Monoclinic YInSe2S from first principles

YInSe2S was built from YInSe3 (P3m1) by replacing 33.3% of the Se by S in an ordered pattern.

How was it computed?
Structure relaxed by HSE06+D3 in the program VASP. Relaxed separately: r2SCAN+D3(BJ) (VASP) and the machine-learned potential PET-MAD-S 1.6+D3(BJ).

Computing times, on virtual CPUs of a shared Intel Xeon server
Method | k-points | One run
HSE06+D3 (VASP) | 3×3×3 | 15 min on 16 CPUs
r2SCAN+D3(BJ) (VASP) | 6×6×6 | 4.7 min on 8 CPUs
B1WC (VASP) | 3×3×3 | 8 min on 16 CPUs
PET-MAD-S 1.6+D3(BJ) | n/a | under 1 s on 1 CPU
One run is the wall time to compute the 10-atom cell from scratch, at fixed geometry with those k-points, plus any analysis of its bands, orbitals and charges, which differs between methods. Semilocal runs correct the energies, forces and stresses of HSE06+D3 (VASP) for a coarse k-mesh, and a single run's time leaves them out.

The formation energy's elemental references include the S8 molecule. HSE06+D3 (VASP): In tests on layered crystals, this functional mostly had a layer's own lattice within 1%, but put the layers 2 to 3% too far apart. The HSE06+D3 k-mesh is coarse, which can put its gap about 0.1 eV off.

Where are the atoms?
The crystal is monoclinic (Cm). Its primitive cell in POSCAR format:
YInSe2S
1.0
-2.045 3.542 0
-6.1341 -3.5415 -0.0039
2.0489 3.5443 9.5774
Se S Y In
4 2 2 2
Direct
0.7282 0.266 0.5436
0.9118 0.4234 0.1763
0.5723 0.0925 0.8554
0.0752 0.5921 0.8496
0.2343 0.7722 0.5314
0.4161 0.9151 0.1677
0.9982 0.9984 0.0036
0.5004 0.5024 0.9993
0.2899 0.0401 0.4202
0.7802 0.5578 0.4397

What does the calculation predict?
Property | HSE06+D3 | r2SCAN+D3(BJ) | PET-MAD-S 1.6+D3(BJ)
Band gap (eV) | 1.38 | 0.92 | n/a
Formation energy (eV/atom) | n/a | −1.470 | −1.486
Volume per atom (Å³) | 27.74 | 27.51 | 27.67
Bulk modulus (GPa) | n/a | n/a | 36

In HSE06+D3 the gap is direct in this ordered cell; the valence edge is mainly Se p. Local-orbital optB88-vdW in the program SIESTA disagrees on the band gap, giving 0.47 eV. Rev-vdW-DF2 in the program VASP disagrees on the band gap, giving 0.54 eV.

What is known of its stability?
At 0 K, PET-MAD-S 1.6+D3(BJ) finds no imaginary vibration in a supercell of 80 atoms. Its HSE06+D3 energy of mixing from YInSe3 and YInS3 in the P3m1 structure is +18 meV/atom.